Orthorhombic TiPdCu2 from first principles

This crystal was derived from TiPdAu2 (Pmmn) by replacing Au by Cu.

Method
Our DFT code relaxed the cell in r2SCAN, with our DFT code's soft PAW datasets, plane waves to 500 eV, Gaussian smearing of 0.1 eV. A copy was also relaxed with PBEsol (our DFT code).

Computing times, on virtual CPUs of a shared AMD EPYC server
Method | k-points | One run
r2SCAN (our DFT code) | 8×7×8 | 94 s on 1 CPU
PBEsol (our DFT code) | 8×7×8 | 62 s on 1 CPU
SCAN (VASP) | 8×7×8 | not given
HSE06 (our DFT code) | 7×6×7 | 1.8 min on 6 CPUs
One run is the wall time to compute the 8-atom cell from scratch, at fixed geometry with those k-points, plus any analysis of its bands, orbitals and charges, which differs between methods.

The resistivity is only the part that phonons cause in a perfect, ordered crystal, by the Boltzmann equation with harmonic phonons and no thermal expansion. In tests, half of 74 compounds measured 1.1 to 2 times r2SCAN's value, or 1.2 to 2.1 times PBEsol's, in part from their defects. A quarter measured more, carbides often several times as much, and a few about a third less than was computed. The mean over directions is the inverse of the mean conductivity, and is near a polycrystal's value.

Structure
The crystal is orthorhombic (Pmmn). Its primitive cell in extended XYZ format, in Å:
8
Lattice="4.4243 0 0 0 5.2059 0 0 0 4.6549" pbc="T T T"
Ti 2.212 2.603 0.69
Ti 0 0 3.965
Pd 2.212 0 0.723
Pd 0 2.603 3.932
Cu 2.212 3.919 3.011
Cu 0 3.89 1.644
Cu 2.212 1.287 3.011
Cu 0 1.316 1.644

Properties
Property | Method and value
Formation energy (eV/atom) | r2SCAN gives −0.316, PBEsol gives −0.327
Volume per atom (Å³) | r2SCAN gives 13.40, PBEsol gives 13.17
Resistivity from phonons at 300 K (mean over directions), in μΩ cm | r2SCAN gives 28.3, PBEsol gives 27.8
Bulk modulus (GPa) | PBEsol gives 173

It has no band gap in r2SCAN. It has none in HSE06 either.

Stability
At 0 K, r2SCAN finds no imaginary vibration in a supercell of 96 atoms.